Ca2MgZn3 (R-3m)

Ca2MgZn3 was modelled from Ca2MgAl3 (R-3m) by replacing Al by Zn.

We optimised the atoms and lattice with plane-wave r2SCAN, keeping the symmetry. For comparison we relaxed it with the hybrid HSE06.

Computing times, on virtual CPUs of a shared Intel Xeon server
Method | k-points | One run
r2SCAN | 8×8×8 | 74 s on 1 CPU
r2SCAN+D3(BJ)-ATM | 8×8×8 | 52 s on 1 CPU
HSE06 | 7×7×7 | 54 s on 6 CPUs
One run is the wall time to compute the 6-atom cell from scratch, at fixed geometry with those k-points, plus any analysis of its bands, orbitals and charges, which differs between methods.

The plasma energy is the unscreened one, from the bands' slopes on the Fermi surface, which was sampled on a fine grid of its own, and not on the k-mesh. It is not the plasmon's energy, which is shifted by transitions between bands. Among metals that have been measured, Drude fits to optical data mostly come within 10% of such values for simple and noble metals. They are up to about 40% lower for transition metals and their compounds, and lower still for strongly correlated ones. The mean over directions is a root mean square. The resistivity is only the part that phonons cause in a perfect, ordered crystal, by the Boltzmann equation with harmonic phonons and no thermal expansion. In tests, half of 74 compounds measured 1.1 to 2 times r2SCAN's value, or 1.2 to 2.1 times PBEsol's, in part from their defects. A quarter measured more, carbides often several times as much, and a few about a third less than was computed. The mean over directions is the inverse of the mean conductivity, and is near a polycrystal's value. HSE06 tends to make a metal's bands too wide and its moments too large, so a GGA is often nearer to measurement.

Property | Method and value
Formation energy (eV/atom) | r2SCAN gives −0.219, HSE06 gives −0.194
Volume per atom (Å³) | r2SCAN gives 21.46, HSE06 gives 22.54
Resistivity from phonons at 300 K (mean over directions), in μΩ cm | r2SCAN gives 20.8
Drude plasma energy (mean over directions), in eV | r2SCAN gives 5.57

It has no band gap in r2SCAN, and the states at the Fermi level are mainly Zn p and Ca d. It has none in HSE06 either.

At 0 K, r2SCAN finds no imaginary vibration in a supercell of 48 atoms.

Trigonal, R-3m (No. 166, hexagonal axes), with a = 5.684 Å, c = 13.805 Å
Mg 3a (0, 0, 0)
Zn 9d (0, 1/2, 1/2)
Ca 6c (0, 0, 0.3770)